Relaxed structures: ZnSe

In ZnSe, one Zn atom in 16 was replaced by Ca, Sc or Zr. All runs used one cell of 32 atoms, in which the atoms and the lattice relaxed.

Ca substituting for Zn in ZnSe (F-43m), 1 in 16, relaxed in r2SCAN:
{"group": "I-43m", "cell": {"a": 11.44}, "sites": [["Ca", "2a", 0, 0, 0], ["Se", "8c", 0.1391, 0.1391, 0.8609], ["Se", "24g", 0.1226, 0.1226, 0.3739], ["Zn", "6b", 0, 0, 0.5], ["Zn", "24g", 0.0008, 0.2544, 0.7456]]}

Ca substituting for Zn in ZnSe (F-43m), 1 in 16, relaxed in PBEsol:
{"group": "I-43m", "cell": {"a": 11.373}, "sites": [["Ca", "2a", 0, 0, 0], ["Se", "8c", 0.1392, 0.1392, 0.8608], ["Se", "24g", 0.1227, 0.1227, 0.3739], ["Zn", "6b", 0, 0, 0.5], ["Zn", "24g", 0.0005, 0.2543, 0.7457]]}

Ca substituting for Zn in ZnSe (F-43m), 1 in 16, relaxed in r2SCAN+D3(BJ):
{"group": "I-43m", "cell": {"a": 11.377}, "sites": [["Ca", "2a", 0, 0, 0], ["Se", "8c", 0.1391, 0.1391, 0.8609], ["Se", "24g", 0.1227, 0.1227, 0.3739], ["Zn", "6b", 0, 0, 0.5], ["Zn", "24g", 0.0006, 0.2544, 0.7456]]}

Sc substituting for Zn in ZnSe (F-43m), 1 in 16, spin-polarized, relaxed in r2SCAN:
{"group": "I-43m", "cell": {"a": 11.404}, "sites": [["Sc", "2a", 0, 0, 0], ["Se", "8c", 0.1324, 0.1324, 0.8676], ["Se", "24g", 0.1236, 0.1236, 0.3743], ["Zn", "6b", 0, 0, 0.5], ["Zn", "24g", 0.0003, 0.2531, 0.7469]]}

Sc substituting for Zn in ZnSe (F-43m), 1 in 16, spin-polarized, relaxed in PBEsol:
{"group": "I-43m", "cell": {"a": 11.345}, "sites": [["Sc", "2a", 0, 0, 0], ["Se", "8c", 0.1316, 0.1316, 0.8684], ["Se", "24g", 0.1238, 0.1238, 0.3745], ["Zn", "6b", 0, 0, 0.5], ["Zn", "24g", 0.0004, 0.2531, 0.2531]]}

Sc substituting for Zn in ZnSe (F-43m), 1 in 16, spin-polarized, relaxed in r2SCAN+D3(BJ):
{"group": "I-43m", "cell": {"a": 11.341}, "sites": [["Sc", "2a", 0, 0, 0], ["Se", "8c", 0.1325, 0.1325, 0.8675], ["Se", "24g", 0.1236, 0.1236, 0.3743], ["Zn", "6b", 0, 0, 0.5], ["Zn", "24g", 0.0001, 0.2531, 0.7469]]}

Zr substituting for Zn in ZnSe (F-43m), 1 in 16, spin-polarized, relaxed in r2SCAN:
{"group": "I-43m", "cell": {"a": 11.415}, "sites": [["Se", "8c", 0.134, 0.134, 0.866], ["Se", "24g", 0.1233, 0.1233, 0.3741], ["Zn", "6b", 0, 0, 0.5], ["Zn", "24g", 0.0005, 0.2536, 0.7464], ["Zr", "2a", 0, 0, 0]]}

Zr substituting for Zn in ZnSe (F-43m), 1 in 16, spin-polarized, relaxed in PBEsol:
{"group": "I-43m", "cell": {"a": 11.344}, "sites": [["Se", "8c", 0.1329, 0.1329, 0.8671], ["Se", "24g", 0.1234, 0.1234, 0.3741], ["Zn", "6b", 0, 0, 0.5], ["Zn", "24g", 0.0002, 0.2535, 0.7465], ["Zr", "2a", 0, 0, 0]]}

Zr substituting for Zn in ZnSe (F-43m), 1 in 16, spin-polarized, relaxed in r2SCAN+D3(BJ):
{"group": "I-43m", "cell": {"a": 11.352}, "sites": [["Se", "8c", 0.1342, 0.1342, 0.8658], ["Se", "24g", 0.1233, 0.1233, 0.374], ["Zn", "6b", 0, 0, 0.5], ["Zn", "24g", 0.0004, 0.2537, 0.7463], ["Zr", "2a", 0, 0, 0]]}
